Relaxed structures: AgVF6

One point defect at a time was put into AgVF6: F vacancy; V vacancy; Ag vacancy. The perfect cell has 32 atoms. Its lattice was held, and the atoms relaxed.

AgVF6 (R-3), relaxed in r2SCAN:
{"group": "R-3", "cell": {"a": 5.14, "c": 14.566}, "sites": [["Ag", "3a", 0, 0, 0], ["F", "18f", 0.0191, 0.2929, 0.4288], ["V", "3b", 0, 0, 0.5]]}

AgVF6 (R-3), relaxed in PBEsol:
{"group": "R-3", "cell": {"a": 5.315, "c": 14.464}, "sites": [["Ag", "3a", 0, 0, 0], ["F", "18f", 0.0083, 0.7291, 0.5717], ["V", "3b", 0, 0, 0.5]]}

AgVF6 (R-3), relaxed in r2SCAN+D3(BJ)-ATM:
{"group": "R-3", "cell": {"a": 5.084, "c": 14.488}, "sites": [["Ag", "3a", 0, 0, 0], ["F", "18f", 0.0262, 0.2991, 0.4284], ["V", "3b", 0, 0, 0.5]]}

A neutral F vacancy in AgVF6 (R-3), 32-atom cell, spin-polarized, relaxed in r2SCAN:
31
Lattice="5.1398 -2.9675 4.8554 0 5.935 4.8554 -5.1398 -2.9675 4.8554" pbc="T T T"
Ag 0.047 0.011 0.087
F -1.666 -0.454 3.385
F 0.557 1.777 3.354
F 1.186 -1.216 3.666
Ag -2.341 1.324 4.716
Ag 0.031 -2.856 4.95
Ag 2.115 1.376 5.102
F 2.042 -3.364 6.14
F -3.83 0.032 6.087
F -0.082 1.116 6.149
F -0.96 -1.185 6.243
F 4.221 -1.159 6.178
F -0.976 4.195 6.182
F -3.222 -3.059 6.343
F 1.795 3.352 6.438
V -2.46 4.249 7.192
V -2.525 -4.305 7.427
V -0.293 -0.038 7.522
F 1.001 -1.207 7.817
F 1.222 -4.558 8.22
F 3.587 0.161 8.238
F -4.454 1.336 8.173
F -1.788 2.958 8.24
F -1.775 -3.026 8.443
F -1.74 -0.022 8.468
F 3.275 3.305 8.473
F 0.595 1.15 8.588
F -0.871 -1.61 10.983
F 1.94 0.025 11.012
F -1.065 1.548 11.274
V -0.117 -2.861 12.022

A neutral F vacancy in AgVF6 (R-3), 32-atom cell, spin-polarized, relaxed in PBEsol:
31
Lattice="5.3149 -3.0685 4.8212 0 6.1371 4.8212 -5.3149 -3.0685 4.8212" pbc="T T T"
V 2.599 -1.439 2.555
F 0.756 1.903 3.334
F -1.896 -0.349 3.433
F 1.148 -1.478 3.618
Ag -2.578 1.468 4.682
Ag -0.001 -3.041 4.967
Ag 2.365 1.561 4.985
F -3.928 0.144 6.041
F 0.138 1.029 6.029
F 1.99 -3.496 6.136
F 4.574 -1.252 6.11
F -0.908 -1.205 6.204
F -1.074 4.556 6.186
F -3.485 -3.297 6.302
F 1.901 3.392 6.351
V -2.556 4.484 7.196
V -0.22 -0.022 7.388
F 0.955 -1.239 7.854
F -4.691 1.365 8.136
F 1.28 -4.771 8.207
F 3.804 -0.02 8.192
F -1.779 3.242 8.242
F -1.688 0.033 8.298
F -2.06 -3.182 8.406
F 3.374 3.459 8.413
F 0.582 1.165 8.482
Ag -5.297 3.062 9.648
F -0.915 -1.793 10.908
F 2.124 0.09 10.975
F -1.237 1.668 11.183
V -0.058 -3.007 11.939

A neutral F vacancy in AgVF6 (R-3), 32-atom cell, spin-polarized, relaxed in r2SCAN+D3(BJ)-ATM:
31
Lattice="5.0839 -2.9352 4.8292 0 5.8704 4.8292 -5.0839 -2.9352 4.8292" pbc="T T T"
Ag 0.069 0.03 0.136
F -1.591 -0.481 3.335
F 0.492 1.722 3.346
F 1.24 -1.145 3.681
Ag -2.345 1.249 4.671
Ag 0.041 -2.768 4.919
Ag 2.071 1.315 5.068
F 2.039 -3.336 6.082
F -3.828 -0.008 6.058
F -0.102 1.179 6.144
F -0.953 4.089 6.11
F -1.005 -1.093 6.166
F 4.086 -1.133 6.156
F -3.129 -2.995 6.306
F 1.782 3.327 6.414
V 4.924 0.109 7.15
V -2.426 4.169 7.129
V -2.437 -4.253 7.382
V -0.322 -0.003 7.487
F 0.955 -1.206 7.732
F 1.22 -4.495 8.182
F 3.496 0.18 8.223
F -4.404 1.31 8.156
F -1.766 2.875 8.182
F -1.647 -2.981 8.378
F 3.285 3.249 8.424
F -1.751 -0.021 8.455
F 0.601 1.138 8.565
F -0.883 -1.555 10.945
F 1.884 -0.014 10.944
F -0.995 1.51 11.184

A neutral V vacancy in AgVF6 (R-3), 32-atom cell, spin-polarized, relaxed in r2SCAN:
{"group": "R-3", "cell": {"a": 10.28, "c": 14.566}, "sites": [["Ag", "3a", 0, 0, 0], ["Ag", "9e", 0, 0.5, 0], ["F", "18f", 0.0048, 0.8239, 0.4008], ["F", "18f", 0.0133, 0.3607, 0.4315], ["F", "18f", 0.02, 0.838, 0.77], ["F", "18f", 0.0347, 0.2031, 0.9129], ["V", "9d", 0, 0.5, 0.5]]}

A neutral V vacancy in AgVF6 (R-3), 32-atom cell, spin-polarized, relaxed in PBEsol:
{"group": "R-3", "cell": {"a": 10.63, "c": 14.464}, "sites": [["Ag", "3a", 0, 0, 0], ["Ag", "9e", 0, 0.5, 0], ["F", "18f", 0.0145, 0.3116, 0.7657], ["F", "18f", 0.015, 0.8299, 0.4032], ["F", "18f", 0.0216, 0.8274, 0.7667], ["F", "18f", 0.044, 0.1999, 0.9124], ["V", "9d", 0, 0.5, 0.5]]}

A neutral V vacancy in AgVF6 (R-3), 32-atom cell, spin-polarized, relaxed in r2SCAN+D3(BJ)-ATM:
{"group": "R-3", "cell": {"a": 10.168, "c": 14.488}, "sites": [["Ag", "3a", 0, 0, 0], ["Ag", "9e", 0, 0.5, 0], ["F", "18f", 0.0038, 0.8249, 0.4015], ["F", "18f", 0.0092, 0.3574, 0.4305], ["F", "18f", 0.02, 0.8411, 0.7698], ["F", "18f", 0.0309, 0.2031, 0.9127], ["V", "9d", 0, 0.5, 0.5]]}

A neutral Ag vacancy in AgVF6 (R-3), 32-atom cell, spin-polarized, relaxed in r2SCAN:
{"group": "R-3", "cell": {"a": 10.28, "c": 14.566}, "sites": [["Ag", "9e", 0, 0.5, 0], ["F", "18f", 0.0057, 0.3603, 0.4271], ["F", "18f", 0.0185, 0.1499, 0.5711], ["F", "18f", 0.0197, 0.8272, 0.7613], ["F", "18f", 0.0294, 0.1929, 0.9018], ["V", "3b", 0, 0, 0.5], ["V", "9d", 0, 0.5, 0.5]]}

A neutral Ag vacancy in AgVF6 (R-3), 32-atom cell, spin-polarized, relaxed in PBEsol:
{"group": "R-3", "cell": {"a": 10.63, "c": 14.464}, "sites": [["Ag", "9e", 0, 0.5, 0], ["F", "18f", 0.005, 0.1396, 0.5715], ["F", "18f", 0.0178, 0.8126, 0.761], ["F", "18f", 0.0179, 0.3725, 0.4255], ["F", "18f", 0.0402, 0.1909, 0.9012], ["V", "3b", 0, 0, 0.5], ["V", "9d", 0, 0.5, 0.5]]}

A neutral Ag vacancy in AgVF6 (R-3), 32-atom cell, spin-polarized, relaxed in r2SCAN+D3(BJ)-ATM:
{"group": "R-3", "cell": {"a": 10.168, "c": 14.488}, "sites": [["Ag", "9e", 0, 0.5, 0], ["F", "18f", 0.0021, 0.3565, 0.4272], ["F", "18f", 0.0205, 0.832, 0.761], ["F", "18f", 0.0218, 0.1527, 0.5715], ["F", "18f", 0.0265, 0.1938, 0.9028], ["V", "3b", 0, 0, 0.5], ["V", "9d", 0, 0.5, 0.5]]}
